Crystal record: Na2HgSnS3Te (Cm)

Na2HgSnS3Te was modelled from Ag2HgSnS3Te (Cm) by replacing Ag by Na.

Method
r2SCAN: meta-GGA DFT (our DFT code), gave the structure
HSE06: hybrid DFT (VASP), at the r2SCAN geometry
PBEsol: plane-wave DFT (our DFT code), relaxed for itself

Computing times, on virtual CPUs of a shared Intel Xeon server
Method | k-points | One run
r2SCAN (our DFT code) | 7×7×6 | 3.9 min on 2 CPUs
PBEsol (our DFT code) | 7×7×6 | 3.3 min on 1 CPU
r2SCAN+SOC (our DFT code) | 7×7×6 | 3.6 min on 4 CPUs
HSE06 (VASP) | 6×6×6 | not given
r2SCAN50 (VASP) | 3×3×2 | not given
One run is the wall time to compute the 8-atom cell from scratch, at fixed geometry with those k-points, plus any analysis of its bands, orbitals and charges, which differs between methods. HSE06 (VASP) takes its exact exchange from every second k-point along each axis. Semilocal runs correct the energies, forces and stresses of r2SCAN50 (VASP) for a coarse k-mesh, and a single run's time leaves them out.

The cell's proportions changed by 30% as it relaxed. Spin-orbit coupling is left out of the properties listed below, though the crystal holds Hg and Te. The formation energy's elemental references include the S8 molecule.

Structure
The crystal is monoclinic (Cm). Its primitive cell in extended XYZ format, in Å:
8
Lattice="4.0994 -4.0859 0.3831 4.0994 4.0859 0.3831 -3.4552 0 6.3446" pbc="T T T"
S 0.53 0 2.066
S 2.4 2.142 5.211
S 2.4 -2.142 5.211
Na 3.608 -2.28 0.514
Na 3.608 2.28 0.514
Sn -1.437 0 3.43
Te 4.913 0 2.153
Hg 2.555 0 3.71

Properties
Method | Band gap (eV) | Formation energy (eV/atom) | Volume per atom (Å³) | Harmonic-mean electron mass (m_e)
r2SCAN | 1.01 | −0.716 | 27.92 | 0.192
HSE06 | 1.56 | n/a | n/a | n/a
PBEsol | 0.57 | −0.582 | 26.99 | n/a

In r2SCAN the gap is indirect; the valence edge is mainly Te p and S p. r2SCAN50 typically makes a semiconductor's gap 2.2 eV too wide. The hybrid r2SCAN50 in the program VASP disagrees on the band gap, giving 4.01 eV. The hybrid r2SCAN50 in our DFT code has no result, as it relaxes the crystal to another structure. The machine-learned potential PET-MAD-S 1.6 has no result, as it relaxes the crystal to another structure.

Stability
At 0 K, r2SCAN finds no imaginary vibration at the zone centre.